Relaxed structures: CuO

Films of CuO with (101) faces were cut to different thicknesses. Each has the bulk's composition, and bare surfaces. The in-plane lattice was held at the bulk's, and all atoms relaxed.

The (101) surface of CuO (P42/mmc), 5.0 Å film, relaxed in PBEsol (Quantum ESPRESSO):
8
Lattice="5.8638 0 0 0 2.8929 0 0 0 16.7797" pbc="T T F"
O 3.34 0 6.636
Cu 4.476 1.446 7.003
Cu 1.637 0 7.258
O 5.661 0 7.374
O 1.774 0 9.406
Cu 5.798 0 9.522
Cu 2.959 1.446 9.776
O 4.095 0 10.144
